Relaxed structures: InGa2ScN4

A uniaxial stress strained InGa2ScN4 along [100]. Positive strain is tensile. The atoms and the rest of the lattice relaxed, so that the only stress is the imposed one.

InGa2ScN4 (P-42m), relaxed in PBEsol (VASP):
{"group": "P-42m", "cell": {"a": 4.66, "c": 4.798}, "sites": [["Ga", "2f", 0, 0.5, 0.5], ["In", "1d", 0.5, 0.5, 0], ["N", "4n", 0.2437, 0.2437, 0.2742], ["Sc", "1a", 0, 0, 0]]}

InGa2ScN4 (P-42m), -2% uniaxial strain along [100], relaxed in PBEsol (VASP):
{"group": "P222", "cell": {"a": 4.567, "b": 4.704, "c": 4.829}, "sites": [["Ga", "1f", 0.5, 0, 0.5], ["Ga", "1g", 0, 0.5, 0.5], ["In", "1e", 0.5, 0.5, 0], ["N", "4u", 0.2432, 0.244, 0.2742], ["Sc", "1a", 0, 0, 0]]}

InGa2ScN4 (P-42m), -1% uniaxial strain along [100], relaxed in PBEsol (VASP):
{"group": "P222", "cell": {"a": 4.614, "b": 4.682, "c": 4.813}, "sites": [["Ga", "1f", 0.5, 0, 0.5], ["Ga", "1g", 0, 0.5, 0.5], ["In", "1e", 0.5, 0.5, 0], ["N", "4u", 0.2435, 0.2438, 0.2742], ["Sc", "1a", 0, 0, 0]]}

InGa2ScN4 (P-42m), +1% uniaxial strain along [100], relaxed in PBEsol (VASP):
{"group": "P222", "cell": {"a": 4.639, "b": 4.707, "c": 4.783}, "sites": [["Ga", "1f", 0.5, 0, 0.5], ["Ga", "1g", 0, 0.5, 0.5], ["In", "1e", 0.5, 0.5, 0], ["N", "4u", 0.2436, 0.2439, 0.7258], ["Sc", "1a", 0, 0, 0]]}

InGa2ScN4 (P-42m), +2% uniaxial strain along [100], relaxed in PBEsol (VASP):
{"group": "P222", "cell": {"a": 4.617, "b": 4.754, "c": 4.769}, "sites": [["Ga", "1f", 0.5, 0, 0.5], ["Ga", "1g", 0, 0.5, 0.5], ["In", "1e", 0.5, 0.5, 0], ["N", "4u", 0.2434, 0.2441, 0.7258], ["Sc", "1a", 0, 0, 0]]}

InGa2ScN4 (P-42m), +2% uniaxial strain along [100], other dimensions held, relaxed in PBEsol (VASP):
{"group": "P222", "cell": {"a": 4.66, "b": 4.754, "c": 4.798}, "sites": [["Ga", "1f", 0.5, 0, 0.5], ["Ga", "1g", 0, 0.5, 0.5], ["In", "1e", 0.5, 0.5, 0], ["N", "4u", 0.2435, 0.2439, 0.7261], ["Sc", "1a", 0, 0, 0]]}
